Relaxed structures from a DFT study of As on O's site in SnO2 (P42/mnm)

They can include metastable forms and reference structures, such as a clean host or a free molecule. Learned potentials proposed many of the starting structures, and made any amorphous part.

A periodic cell (AsO47Sn24, charge -1), relaxed in r2SCAN:
72
Lattice="9.5187 0 0 0 9.5187 0 0 0 9.6027" pbc="T T T"
Sn 4.747 0.032 0
As 1.904 0.82 0.002
O 8.071 3.292 0
O 3.305 3.455 -0.001
Sn 4.752 4.812 0
Sn 9.497 4.772 0
O 6.225 6.173 0.001
O 7.926 7.998 -0.001
Sn 7.109 2.387 1.617
O 5.682 3.845 1.606
O 0.913 3.884 1.613
O 3.857 5.71 1.644
O 8.579 5.699 1.606
Sn 2.359 7.127 1.607
Sn 7.092 7.104 1.632
O 5.666 8.558 1.601
O 8.508 0.894 1.672
O 4.131 1.118 1.675
Sn 2.443 2.491 1.669
O 0.748 8.379 1.677
Sn 4.804 0.016 3.211
O 1.468 1.427 3.235
O 8.068 3.341 3.192
Sn 0.01 4.784 3.209
Sn 4.772 4.763 3.217
O 1.52 6.165 3.235
O 6.227 6.183 3.228
O 3.279 8.127 3.179
O 8.007 8.075 3.212
Sn 0.01 9.492 3.207
O 6.277 1.452 3.255
O 3.287 3.364 3.268
O 3.865 0.943 4.801
O 8.627 0.919 4.802
Sn 2.351 2.342 4.801
Sn 7.199 2.398 4.802
O 0.894 3.811 4.802
O 5.697 3.829 4.801
O 3.889 5.738 4.802
O 8.608 5.71 4.8
Sn 7.143 7.145 4.801
Sn 2.417 7.165 4.8
O 0.903 8.539 4.801
O 5.656 8.556 4.801
O 3.287 3.36 6.337
Sn 4.804 0.014 6.391
O 1.466 1.428 6.367
O 6.269 1.459 6.35
O 8.07 3.34 6.411
Sn 0.009 4.787 6.393
Sn 4.772 4.76 6.386
O 1.517 6.168 6.367
O 6.227 6.182 6.374
O 3.281 8.123 6.42
O 8.01 8.072 6.39
Sn 0.01 9.491 6.394
O 8.505 0.89 7.928
O 4.117 1.104 7.928
Sn 2.436 2.489 7.935
O 0.756 8.385 7.926
Sn 7.112 2.389 7.986
O 5.684 3.847 7.997
O 0.913 3.887 7.989
O 3.858 5.71 7.958
O 8.578 5.699 7.997
Sn 2.361 7.127 7.994
Sn 7.091 7.103 7.97
O 5.669 8.559 8.002
O 6.31 1.397 9.601
O 1.469 6.185 9.602
O 3.421 7.917 9.602
Sn 9.224 9.445 9.602

A periodic cell (AsO47Sn24, charge +1), relaxed in r2SCAN:
72
Lattice="9.5187 0 0 0 9.5187 0 0 0 9.6027" pbc="T T T"
O 3.791 0.925 1.587
O 5.82 3.872 1.589
O 1.091 4.132 1.625
O 3.821 5.611 1.606
O 8.46 5.577 1.58
Sn 2.437 7.14 1.619
Sn 7.046 7.09 1.634
O 0.975 8.598 1.623
O 5.717 8.66 1.597
O 8.371 0.685 1.674
Sn 7.144 2.296 1.662
Sn 2.446 2.512 1.694
Sn 4.748 0.021 3.21
O 1.395 1.519 3.216
O 6.128 1.527 3.243
O 8.171 3.219 3.177
Sn 0 4.805 3.208
Sn 4.8 4.753 3.216
O 1.419 6.3 3.212
O 6.147 6.261 3.235
O 3.371 8.034 3.202
O 8.123 7.95 3.183
Sn 0.004 9.494 3.208
O 3.397 3.278 3.267
O 8.532 0.841 4.799
O 3.767 0.883 4.799
Sn 2.34 2.365 4.798
Sn 7.182 2.38 4.798
O 0.97 3.904 4.799
O 5.793 3.89 4.799
O 3.818 5.645 4.8
O 8.519 5.626 4.799
Sn 2.405 7.143 4.798
Sn 7.15 7.17 4.799
O 0.979 8.635 4.798
O 5.73 8.652 4.799
O 3.396 3.278 6.332
Sn 4.749 0.021 6.389
O 1.397 1.517 6.379
O 6.129 1.527 6.355
O 8.172 3.219 6.419
Sn 0.001 4.805 6.39
Sn 4.8 4.753 6.383
O 1.418 6.301 6.385
O 6.146 6.261 6.362
O 3.371 8.034 6.394
O 8.123 7.952 6.414
Sn 0.006 9.494 6.389
O 8.375 0.688 7.923
Sn 7.145 2.296 7.935
Sn 2.444 2.508 7.905
O 3.791 0.925 8.01
O 5.822 3.873 8.008
O 1.091 4.131 7.973
O 3.821 5.613 7.992
O 8.46 5.576 8.017
Sn 2.438 7.141 7.978
Sn 7.046 7.09 7.963
O 0.975 8.598 7.976
O 5.717 8.66 8.001
Sn 4.761 0.034 9.6
O 6.224 1.554 9.6
As 0.716 1.885 9.601
O 8.638 2.95 9.599
O 3.42 3.248 9.6
Sn 4.793 4.729 9.6
Sn 0.062 4.931 9.6
O 6.098 6.26 9.6
O 1.405 6.409 9.6
O 8.024 7.802 9.6
O 3.368 8.044 9.6
Sn 9.378 9.163 9.6

A periodic cell (AsO47Sn24, charge +3), relaxed in r2SCAN:
72
Lattice="9.5187 0 0 0 9.5187 0 0 0 9.6027" pbc="T T T"
Sn 4.917 0.065 0.025
Sn 0.002 4.768 0.006
O 1.5 6.233 0.031
O 2.994 8.446 0.069
As 1.788 0.247 0.497
O 8.66 0.999 1.572
O 4.082 1.061 1.641
Sn 7.139 2.438 1.611
O 0.935 3.788 1.578
O 5.608 3.786 1.578
O 3.894 5.698 1.589
O 8.646 5.705 1.603
Sn 7.104 7.055 1.613
O 5.629 8.494 1.579
Sn 2.53 2.492 1.714
Sn 2.395 6.999 1.694
O 1.096 8.646 1.74
O 8.055 8.11 3.136
Sn 9.467 0.071 3.222
O 6.303 1.4 3.192
O 1.493 1.462 3.2
O 8.024 3.343 3.201
Sn 9.512 4.727 3.215
Sn 4.809 4.776 3.228
O 1.462 6.161 3.243
O 6.258 6.189 3.22
O 3.33 8.057 3.184
Sn 4.816 9.492 3.227
O 3.312 3.395 3.288
O 0.915 8.596 4.74
O 3.846 0.927 4.798
O 8.62 0.995 4.809
Sn 2.368 2.354 4.806
Sn 7.1 2.389 4.803
O 0.881 3.768 4.809
O 5.665 3.836 4.811
O 8.63 5.729 4.785
O 3.879 5.772 4.778
Sn 2.394 7.171 4.8
Sn 7.184 7.173 4.785
O 5.675 8.568 4.83
O 3.311 3.405 6.307
O 1.488 6.135 6.345
Sn 0.032 9.504 6.326
Sn 4.733 0.001 6.413
O 6.157 1.479 6.416
O 7.985 3.402 6.364
Sn 4.744 4.842 6.37
Sn 9.503 4.753 6.375
O 6.242 6.187 6.362
O 3.226 8.121 6.441
O 8.005 8.116 6.405
O 1.538 1.429 6.458
O 8.57 1.095 7.769
Sn 2.508 2.541 7.881
Sn 7.09 2.509 7.943
Sn 2.247 7.112 7.94
Sn 7.098 7.068 7.948
O 0.741 8.473 7.901
O 0.906 3.77 8.029
O 5.55 3.816 7.988
O 8.65 5.704 7.996
O 3.815 5.774 8.028
O 5.598 8.54 8.025
O 3.81 0.978 8.103
Sn 8.949 0.071 9.375
O 6.465 1.35 9.56
O 3.232 3.321 9.595
O 8.034 3.351 9.582
Sn 4.746 4.78 9.585
O 6.243 6.135 9.58
O 7.918 7.985 9.587

A periodic cell (AsO47Sn24, atomic moments summing to 0.6 μB), relaxed in r2SCAN:
72
Lattice="9.5187 0 0 0 9.5187 0 0 0 9.6027" pbc="T T T"
O 3.853 0.911 1.607
Sn 7.145 2.346 1.612
O 5.764 3.877 1.618
O 1.065 4.064 1.633
O 3.828 5.647 1.609
O 8.514 5.631 1.601
Sn 2.407 7.127 1.612
Sn 7.075 7.085 1.638
O 0.919 8.543 1.635
O 5.711 8.609 1.601
O 8.39 0.726 1.656
Sn 2.519 2.486 1.702
Sn 4.781 0.009 3.209
O 1.422 1.492 3.22
O 6.161 1.52 3.225
O 8.146 3.248 3.182
Sn 0.011 4.791 3.206
Sn 4.792 4.773 3.218
O 1.439 6.273 3.225
O 6.167 6.253 3.239
O 8.102 7.987 3.195
O 3.353 8.052 3.194
Sn 9.51 9.515 3.203
O 3.394 3.294 3.286
O 3.8 0.887 4.798
O 8.543 0.872 4.799
Sn 2.345 2.349 4.799
Sn 7.174 2.394 4.798
O 0.966 3.879 4.799
O 5.771 3.892 4.8
O 8.547 5.638 4.799
O 3.825 5.677 4.8
Sn 2.398 7.169 4.798
Sn 7.166 7.158 4.799
O 0.95 8.632 4.798
O 5.733 8.63 4.799
O 3.394 3.293 6.314
Sn 4.78 0.008 6.388
O 1.423 1.491 6.377
O 6.159 1.521 6.371
O 8.148 3.246 6.415
Sn 0.011 4.789 6.393
Sn 4.792 4.772 6.381
O 1.437 6.275 6.371
O 6.167 6.253 6.359
O 8.103 7.986 6.402
O 3.353 8.05 6.403
Sn 9.511 9.515 6.396
O 8.389 0.724 7.94
Sn 2.518 2.485 7.898
O 3.853 0.911 7.989
Sn 7.145 2.345 7.984
O 5.764 3.876 7.981
O 1.069 4.067 7.967
O 3.826 5.645 7.989
O 8.514 5.629 7.997
Sn 2.406 7.124 7.985
Sn 7.076 7.085 7.959
O 0.92 8.543 7.963
O 5.712 8.609 7.995
O 6.182 1.5 9.6
As 0.959 1.765 9.598
O 8.184 3.211 9.6
O 3.459 3.279 9.601
Sn 0.017 4.822 9.601
Sn 4.801 4.754 9.601
O 6.139 6.24 9.6
O 1.402 6.324 9.601
O 7.998 7.842 9.6
O 3.332 8.052 9.599
Sn 9.358 9.196 9.6
Sn 4.775 9.517 9.599

A periodic cell (AsO47Sn24, charge +2, atomic moments summing to 0.7 μB), relaxed in r2SCAN:
72
Lattice="9.5187 0 0 0 9.5187 0 0 0 9.6027" pbc="T T T"
Sn 4.761 0.019 0
As 0.576 1.927 0.041
O 8.563 2.981 0.005
Sn 0.05 4.944 0.011
O 3.771 0.925 1.577
O 5.79 3.872 1.584
O 1.053 4.058 1.622
O 3.809 5.603 1.602
O 8.476 5.602 1.59
Sn 2.44 7.138 1.62
Sn 7.047 7.103 1.636
O 0.986 8.611 1.613
O 5.713 8.667 1.602
O 8.456 0.782 1.657
Sn 7.102 2.304 1.668
Sn 2.496 2.536 1.697
Sn 4.729 0.009 3.214
O 1.417 1.53 3.176
O 6.123 1.506 3.244
O 8.133 3.241 3.173
Sn 4.804 4.771 3.221
Sn 9.502 4.795 3.216
O 1.416 6.274 3.2
O 6.159 6.266 3.233
O 3.354 8.027 3.206
O 8.113 7.996 3.173
Sn 0.017 9.506 3.207
O 3.403 3.296 3.284
O 3.747 0.88 4.801
O 8.567 0.88 4.791
Sn 2.337 2.368 4.801
Sn 7.171 2.382 4.796
O 0.947 3.878 4.803
O 5.789 3.894 4.797
O 8.534 5.649 4.805
O 3.822 5.658 4.799
Sn 2.386 7.12 4.8
Sn 7.156 7.184 4.796
O 0.984 8.64 4.798
O 5.718 8.645 4.796
O 6.113 1.51 6.345
O 3.403 3.296 6.317
Sn 4.733 0.004 6.383
O 1.413 1.534 6.436
O 8.134 3.233 6.425
Sn 4.808 4.768 6.376
Sn 9.502 4.782 6.394
O 1.425 6.25 6.405
O 6.16 6.264 6.362
O 3.356 8.023 6.389
O 8.115 7.984 6.415
Sn 0.005 9.51 6.38
O 8.42 0.75 7.916
Sn 7.103 2.289 7.927
Sn 2.509 2.525 7.903
O 3.771 0.919 8.022
O 5.797 3.868 8.013
O 1.038 4.003 8.011
O 3.81 5.599 7.992
O 8.488 5.593 8.019
Sn 2.445 7.134 7.975
Sn 7.05 7.099 7.957
O 0.989 8.596 7.951
O 5.709 8.662 7.996
O 6.211 1.538 9.602
O 3.399 3.256 9.598
Sn 4.796 4.752 9.598
O 6.111 6.267 9.597
O 1.41 6.395 9.597
O 8.009 7.827 9.597
O 3.365 8.035 9.599
Sn 9.418 9.123 9.571

A periodic cell (AsO47Sn24, charge +4, atomic moments summing to 0.8 μB), relaxed in r2SCAN:
72
Lattice="9.5187 0 0 0 9.5187 0 0 0 9.6027" pbc="T T T"
Sn 4.841 0.018 -0.001
Sn 8.437 0.296 0.004
O 6.522 1.274 0.001
O 3.228 3.283 0.001
O 8.031 3.31 0.001
Sn 0.021 4.737 0
Sn 4.726 4.782 0.001
O 6.221 6.141 0.001
O 1.521 6.169 -0.001
O 8.023 7.922 0.001
O 1.026 8.641 1.503
O 3.863 0.96 1.552
O 0.92 3.754 1.588
O 5.555 3.799 1.586
O 3.863 5.704 1.599
O 8.633 5.651 1.597
Sn 7.118 7.034 1.627
O 5.683 8.559 1.573
Sn 2.518 2.51 1.718
Sn 7.107 2.551 1.687
Sn 2.362 7.03 1.659
O 8.605 1.125 1.783
O 8.119 8.084 3.128
Sn 0.033 0.03 3.22
O 1.549 1.419 3.153
O 6.189 1.475 3.179
Sn 0.007 4.746 3.225
Sn 4.789 4.811 3.245
O 1.447 6.203 3.235
O 6.256 6.211 3.239
O 3.298 8.073 3.164
Sn 4.781 9.498 3.207
O 3.327 3.383 3.289
O 7.995 3.409 3.263
O 3.846 0.899 4.803
O 8.629 0.966 4.8
Sn 2.388 2.341 4.804
Sn 7.104 2.357 4.802
O 0.908 3.768 4.801
O 5.672 3.833 4.802
O 8.661 5.743 4.802
O 3.864 5.759 4.802
Sn 2.405 7.179 4.802
Sn 7.231 7.191 4.801
O 0.95 8.622 4.803
O 5.739 8.601 4.801
O 3.327 3.381 6.317
O 7.998 3.406 6.341
Sn 0.029 0.031 6.382
O 6.194 1.471 6.424
Sn 0.007 4.745 6.378
Sn 4.79 4.809 6.359
O 1.45 6.198 6.367
O 6.255 6.212 6.364
O 3.301 8.07 6.438
Sn 4.783 9.497 6.397
O 1.542 1.423 6.452
O 8.117 8.085 6.474
O 8.606 1.123 7.825
Sn 2.517 2.507 7.888
Sn 7.108 2.549 7.917
Sn 2.365 7.025 7.941
O 3.865 0.959 8.048
O 0.92 3.754 8.016
O 5.557 3.797 8.018
O 3.864 5.701 8.004
O 8.633 5.651 8.006
Sn 7.119 7.033 7.976
O 5.685 8.558 8.03
O 1.028 8.636 8.096
As 1.564 0.019 9.595
O 3.063 8.298 9.601

A periodic cell (AsO47Sn24, charge +5), relaxed in r2SCAN:
72
Lattice="9.5187 0 0 0 9.5187 0 0 0 9.6027" pbc="T T T"
O 1.356 6.265 0.009
O 3.331 7.901 0.037
O 8.074 3.298 0.054
Sn 9.472 4.814 0.05
Sn 4.682 4.947 0.104
O 6.167 6.264 0.051
Sn 4.778 9.295 0.05
Sn 9.404 9.282 0.066
O 3.758 0.877 1.525
O 8.555 0.933 1.505
O 0.964 3.764 1.531
Sn 7.063 2.404 1.609
O 5.656 3.883 1.592
O 8.55 5.621 1.65
O 1.018 8.742 1.602
Sn 2.53 2.482 1.713
O 3.71 5.629 1.704
Sn 2.327 7.133 1.652
Sn 7.131 7.104 1.671
O 5.745 8.639 1.664
Sn 4.692 0.015 3.222
Sn 9.494 0.118 3.201
O 1.463 1.539 3.234
O 6.111 1.503 3.195
O 8.077 3.215 3.21
Sn 0.002 4.674 3.208
Sn 4.798 4.774 3.243
O 1.357 6.222 3.195
O 6.179 6.258 3.238
O 3.288 8.056 3.217
O 8.133 8.081 3.176
O 3.414 3.271 3.309
Sn 7.056 2.375 4.809
O 0.979 3.849 4.843
O 8.546 5.65 4.762
O 3.74 5.667 4.763
Sn 2.31 7.116 4.777
Sn 7.189 7.172 4.772
O 5.763 8.649 4.771
O 0.955 8.659 4.76
O 3.797 0.877 4.902
O 8.482 0.88 4.86
Sn 2.427 2.402 4.887
O 5.7 3.893 4.866
Sn 9.465 4.805 6.341
Sn 4.706 4.941 6.347
Sn 9.497 9.389 6.336
O 8.088 3.259 6.364
O 1.358 6.256 6.43
O 6.187 6.282 6.365
O 3.293 7.938 6.395
Sn 4.772 9.3 6.379
O 1.312 1.513 6.458
O 3.4 3.294 6.496
O 8.068 8.018 6.463
O 5.992 1.577 6.619
O 3.673 0.591 8.035
Sn 4.332 2.412 8.033
Sn 7.287 2.495 8.015
O 0.788 3.726 7.982
O 5.676 3.918 8.037
O 8.521 5.574 8.002
O 3.791 5.675 8.022
Sn 7.101 7.034 8.002
Sn 2.336 7.122 8.015
O 5.75 8.558 8.015
O 0.952 8.689 8.04
O 8.889 1.131 8.089
As 1.165 2.036 8.13
O 5.993 1.582 9.436
O 3.361 3.27 9.585
O 8.009 7.94 9.599

A periodic cell (AsO47Sn24, charge +4, atomic moments summing to 0.7 μB), relaxed in r2SCAN:
72
Lattice="9.5187 0 0 0 9.5187 0 0 0 9.6027" pbc="T T T"
O 1.389 6.241 -0.001
Sn 9.419 9.424 0.015
O 5.953 1.602 0.154
As 1.466 2.091 1.441
O 3.728 0.568 1.584
O 8.526 0.844 1.625
Sn 4.281 2.437 1.574
Sn 7.285 2.424 1.605
O 0.823 3.734 1.592
O 5.675 3.907 1.577
O 8.545 5.568 1.605
O 3.797 5.677 1.586
Sn 2.334 7.131 1.6
Sn 7.185 7.079 1.609
O 5.808 8.577 1.598
O 0.983 8.692 1.601
O 5.947 1.605 3.031
O 1.273 1.546 3.135
O 3.438 3.327 3.171
O 8.09 3.253 3.236
Sn 9.49 4.775 3.249
O 1.383 6.239 3.19
O 6.205 6.309 3.225
O 3.333 7.923 3.216
O 8.137 7.96 3.2
Sn 4.802 9.3 3.231
Sn 4.73 4.973 3.264
Sn 9.467 9.448 3.255
O 3.786 0.853 4.71
Sn 2.422 2.381 4.714
O 8.465 0.885 4.785
Sn 7.061 2.397 4.805
O 1 3.849 4.771
O 5.738 3.946 4.755
O 8.562 5.619 4.84
Sn 2.309 7.144 4.831
Sn 7.208 7.149 4.844
O 5.787 8.649 4.847
O 0.967 8.699 4.832
O 3.767 5.708 4.855
O 3.443 3.272 6.278
Sn 4.705 0.013 6.39
Sn 9.506 0.112 6.423
O 1.469 1.545 6.377
O 6.087 1.535 6.414
O 8.085 3.225 6.405
Sn 0.019 4.675 6.399
Sn 4.809 4.803 6.372
O 1.364 6.242 6.42
O 6.209 6.275 6.398
O 3.285 8.071 6.404
O 8.174 8.056 6.426
Sn 2.559 2.489 7.872
O 3.73 5.664 7.908
O 5.775 8.649 7.947
Sn 7.063 2.416 8.003
O 5.697 3.928 8.013
O 8.567 5.596 7.97
Sn 7.192 7.128 7.958
Sn 2.318 7.164 7.978
O 3.759 0.867 8.082
O 8.519 0.93 8.084
O 0.987 3.76 8.063
O 1.005 8.773 8.053
Sn 4.722 4.987 9.507
O 3.424 3.316 9.554
O 8.091 3.257 9.577
Sn 9.493 4.785 9.569
O 6.209 6.3 9.577
O 3.36 7.904 9.583
O 8.12 7.938 9.601
Sn 4.81 9.302 9.565

A periodic cell (AsO47Sn24, charge +3), relaxed in r2SCAN:
72
Lattice="9.5187 0 0 0 9.5187 0 0 0 9.6027" pbc="T T T"
Sn 4.723 0.04 0.01
As 0.186 1.284 0.013
O 6.178 1.505 0.011
O 3.263 3.248 0.008
O 8.121 3.246 0.012
Sn 4.78 4.708 0.01
Sn 9.468 4.799 0.011
O 6.139 6.203 0.013
O 1.296 6.452 0.009
O 7.907 8.018 0.012
O 3.251 8.066 0.01
Sn 0.316 8.326 0.007
O 8.68 1.081 1.52
O 3.728 0.935 1.594
Sn 7.084 2.418 1.632
O 5.669 3.847 1.621
O 0.951 3.912 1.581
O 3.821 5.578 1.591
O 8.572 5.736 1.602
Sn 7.018 7.123 1.637
O 5.616 8.62 1.601
Sn 2.445 2.521 1.707
Sn 2.546 7.092 1.708
O 1.042 8.459 1.86
Sn 0.009 0.017 3.225
Sn 4.753 0.04 3.226
O 1.42 1.514 3.169
O 6.232 1.461 3.208
O 8.057 3.345 3.195
Sn 9.501 4.804 3.22
O 1.527 6.146 3.223
O 8.028 8.146 3.15
O 3.345 3.334 3.277
Sn 4.796 4.776 3.251
O 6.205 6.243 3.253
O 3.407 8.025 3.269
O 3.789 0.942 4.811
O 8.618 0.959 4.809
Sn 2.338 2.395 4.81
Sn 7.17 2.408 4.813
O 0.876 3.827 4.81
O 5.724 3.836 4.811
O 3.854 5.687 4.811
O 8.616 5.776 4.814
Sn 2.373 7.125 4.812
Sn 7.168 7.232 4.815
O 0.94 8.614 4.809
O 5.731 8.677 4.811
O 3.347 3.336 6.34
Sn 0.011 0.02 6.391
Sn 4.754 0.038 6.394
O 6.236 1.457 6.418
O 8.056 3.345 6.43
Sn 4.797 4.776 6.37
Sn 9.503 4.801 6.404
O 1.528 6.144 6.402
O 6.205 6.243 6.376
O 3.409 8.023 6.352
O 1.421 1.517 6.451
O 8.027 8.148 6.479
O 1.045 8.462 7.76
Sn 2.45 2.522 7.912
Sn 2.549 7.092 7.915
O 3.731 0.936 8.026
Sn 7.086 2.417 7.994
O 5.669 3.844 8.001
O 0.949 3.902 8.046
O 3.82 5.575 8.031
O 8.572 5.734 8.022
Sn 7.018 7.122 7.993
O 5.614 8.62 8.023
O 8.687 1.088 8.101

A periodic cell (AsO47Sn24, charge +2, atomic moments summing to 0.8 μB), relaxed in r2SCAN:
72
Lattice="9.5187 0 0 0 9.5187 0 0 0 9.6027" pbc="T T T"
O 1.537 6.226 0.001
O 2.997 8.537 0.011
As 1.844 0.489 0.259
O 8.622 0.985 1.58
O 4.123 1.073 1.615
Sn 7.144 2.44 1.598
O 0.946 3.784 1.575
O 5.615 3.803 1.581
O 8.672 5.706 1.584
O 3.888 5.757 1.583
Sn 7.112 7.04 1.603
O 5.628 8.478 1.566
O 0.98 8.609 1.617
Sn 2.542 2.478 1.716
Sn 2.366 7.089 1.655
O 8.054 8.092 3.128
Sn 9.515 0.041 3.18
O 1.525 1.442 3.22
O 6.308 1.412 3.185
O 8.041 3.358 3.184
Sn 0.026 4.735 3.201
Sn 4.798 4.788 3.215
O 1.494 6.165 3.217
O 6.272 6.168 3.211
O 3.299 8.11 3.17
Sn 4.822 9.506 3.203
O 3.316 3.398 3.288
O 0.897 8.557 4.74
O 3.892 0.939 4.79
O 8.636 0.972 4.772
Sn 2.393 2.346 4.821
Sn 7.137 2.393 4.78
O 0.908 3.768 4.795
O 5.662 3.821 4.798
O 8.656 5.718 4.781
O 3.885 5.766 4.78
Sn 2.403 7.172 4.784
Sn 7.196 7.152 4.77
O 5.679 8.543 4.791
O 1.518 6.133 6.338
O 6.251 6.157 6.339
Sn 0.01 9.494 6.324
O 1.533 1.386 6.413
O 6.234 1.457 6.379
O 3.292 3.37 6.367
O 8.028 3.381 6.358
Sn 0.025 4.74 6.373
Sn 4.742 4.805 6.372
O 3.242 8.139 6.417
O 7.993 8.099 6.39
Sn 4.798 9.508 6.385
O 8.574 1.035 7.822
Sn 2.482 2.421 7.932
Sn 7.117 2.484 7.937
Sn 7.102 7.03 7.935
Sn 2.277 7.132 7.926
O 0.711 8.424 7.898
O 4.008 1.018 8.011
O 0.926 3.765 8.012
O 5.596 3.828 7.986
O 8.667 5.697 7.984
O 3.851 5.8 8.011
O 5.625 8.494 8.004
Sn 9.023 9.515 9.438
Sn 4.945 0.054 9.595
O 6.451 1.375 9.558
O 3.251 3.354 9.6
O 8.05 3.355 9.575
Sn 0.035 4.756 9.592
Sn 4.732 4.782 9.583
O 6.254 6.11 9.578
O 7.888 7.978 9.573

A periodic cell (AsO47Sn24, charge +2, atomic moments summing to 0.8 μB), relaxed in r2SCAN:
72
Lattice="9.5187 0 0 0 9.5187 0 0 0 9.6027" pbc="T T T"
Sn 4.96 0.05 0.019
O 3.252 3.378 0.003
Sn 0.034 4.757 0.003
O 1.549 6.216 0.009
O 3.001 8.55 0.027
As 1.909 0.544 0.169
O 8.639 0.993 1.588
O 4.134 1.082 1.635
Sn 7.15 2.439 1.617
O 0.942 3.779 1.586
O 5.614 3.804 1.6
O 8.681 5.717 1.599
O 3.89 5.779 1.591
Sn 7.108 7.037 1.625
O 0.878 8.545 1.618
O 5.614 8.464 1.592
Sn 2.547 2.477 1.72
Sn 2.341 7.099 1.668
Sn 9.515 0.034 3.198
O 1.537 1.423 3.217
O 6.319 1.402 3.204
O 8.04 3.36 3.203
Sn 0.026 4.734 3.213
Sn 4.788 4.793 3.224
O 1.503 6.153 3.236
O 6.277 6.159 3.231
O 3.266 8.133 3.178
O 8.031 8.105 3.152
Sn 4.818 9.507 3.221
O 3.305 3.403 3.295
O 3.896 0.948 4.809
O 8.65 0.98 4.797
Sn 2.385 2.343 4.821
Sn 7.139 2.389 4.801
O 0.899 3.76 4.807
O 5.664 3.817 4.805
O 8.657 5.722 4.794
O 3.898 5.781 4.795
Sn 2.399 7.174 4.797
Sn 7.195 7.157 4.788
O 5.661 8.533 4.809
O 0.889 8.558 4.771
O 3.3 3.389 6.348
O 1.524 6.121 6.346
O 1.541 1.397 6.436
O 6.248 1.441 6.404
O 8.032 3.37 6.384
Sn 0.018 4.742 6.384
Sn 4.764 4.806 6.38
O 6.267 6.155 6.356
O 3.234 8.143 6.432
O 7.985 8.113 6.408
Sn 0.009 9.504 6.362
Sn 4.793 9.508 6.403
O 8.597 1.009 7.899
Sn 2.508 2.472 7.922
Sn 2.287 7.114 7.934
O 0.712 8.395 7.92
O 3.999 1.025 8.035
Sn 7.136 2.462 7.967
O 0.926 3.77 8.024
O 5.599 3.812 7.996
O 8.673 5.707 7.998
O 3.866 5.797 8.017
Sn 7.105 7.041 7.952
O 5.607 8.49 8.021
Sn 9.096 9.45 9.506
O 6.435 1.391 9.585
O 8.046 3.365 9.595
Sn 4.746 4.785 9.598
O 6.268 6.103 9.591
O 7.847 8.003 9.594

A periodic cell (AsO47Sn24, charge +3), relaxed in r2SCAN:
72
Lattice="9.5187 0 0 0 9.5187 0 0 0 9.6027" pbc="T T T"
O 8.045 3.262 0.027
O 3.36 7.94 0
O 6.013 1.548 0.058
Sn 9.445 9.51 0.053
As 1.402 2.055 1.376
Sn 3.852 2.56 1.513
O 3.85 0.604 1.605
Sn 7.16 2.348 1.62
O 0.801 3.733 1.566
O 5.527 3.763 1.568
O 8.598 5.625 1.603
O 3.82 5.656 1.58
Sn 2.343 7.121 1.604
Sn 7.239 7.124 1.61
O 5.814 8.548 1.606
O 0.954 8.645 1.63
O 8.395 0.754 1.675
O 1.255 1.526 3.099
O 6.042 1.533 3.173
O 8.048 3.269 3.196
Sn 9.48 4.751 3.233
O 1.421 6.192 3.199
O 6.26 6.264 3.196
O 3.342 7.95 3.205
O 8.141 7.954 3.243
Sn 4.833 9.341 3.237
O 3.434 3.388 3.285
Sn 4.776 4.952 3.267
Sn 9.453 9.453 3.266
O 3.774 0.852 4.724
Sn 2.399 2.363 4.702
O 8.514 0.897 4.825
Sn 7.084 2.384 4.81
O 0.957 3.809 4.768
O 5.771 3.954 4.776
O 8.58 5.621 4.833
O 3.838 5.765 4.848
Sn 2.331 7.146 4.821
Sn 7.199 7.127 4.848
O 0.969 8.679 4.832
O 5.757 8.604 4.862
O 3.407 3.317 6.252
Sn 4.703 0.014 6.396
Sn 0.008 0.076 6.44
O 1.475 1.522 6.362
O 6.093 1.525 6.421
O 8.085 3.233 6.41
Sn 0.015 4.684 6.395
Sn 4.819 4.811 6.37
O 1.403 6.217 6.419
O 6.246 6.263 6.416
O 3.256 8.101 6.408
O 8.175 8.053 6.42
Sn 2.538 2.495 7.825
O 3.817 5.762 7.896
O 5.75 8.622 7.949
Sn 7.078 2.406 8.014
O 0.938 3.728 8.049
O 5.739 3.949 7.991
O 8.588 5.617 7.972
Sn 2.326 7.173 7.993
Sn 7.214 7.152 7.97
O 3.745 0.881 8.085
O 8.547 0.942 8.068
O 1.001 8.764 8.077
O 3.424 3.45 9.369
Sn 4.776 5.006 9.485
Sn 9.476 4.771 9.57
O 1.422 6.204 9.596
O 6.282 6.278 9.598
O 8.143 7.991 9.588
Sn 4.838 9.333 9.58
